Relaxed structures: Sb2SeTe2

Biaxial strain was applied to a sheet of Sb2SeTe2 in its plane. Positive strain is tensile. Only the atoms relaxed in the strained cells.

A sheet of Sb2SeTe2, relaxed in PBEsol (VASP):
5
Lattice="4.1552 -0.0016 0 -2.0762 3.5993 0 0 0 20.2272" pbc="T T F"
Se -0.008 2.404 6.499
Sb 4.146 0.004 7.95
Te 2.069 1.204 9.961
Sb -0.008 2.404 11.972
Te 4.146 0.004 13.725

A sheet of Sb2SeTe2, +1.2% biaxial strain in its plane, relaxed in PBEsol (VASP):
5
Lattice="4.2052 -0.0016 0 -2.1012 3.6426 0 0 0 20.2272" pbc="T T F"
Se -0.008 2.433 6.545
Sb 4.196 0.004 7.97
Te 2.094 1.219 9.962
Sb -0.008 2.433 11.949
Te 4.196 0.004 13.682

A sheet of Sb2SeTe2, +2.4% biaxial strain in its plane, relaxed in PBEsol (VASP):
5
Lattice="4.255 -0.0016 0 -2.1261 3.6857 0 0 0 20.2272" pbc="T T F"
Se -0.008 2.462 6.59
Sb 4.246 0.004 7.989
Te 2.119 1.233 9.961
Sb -0.008 2.462 11.928
Te 4.246 0.004 13.64

A sheet of Sb2SeTe2, +3.6% biaxial strain in its plane, relaxed in PBEsol (VASP):
5
Lattice="4.3049 -0.0016 0 -2.151 3.7289 0 0 0 20.2272" pbc="T T F"
Se -0.009 2.491 6.636
Sb 4.295 0.004 8.008
Te 2.143 1.247 9.961
Sb -0.009 2.491 11.905
Te 4.295 0.004 13.597
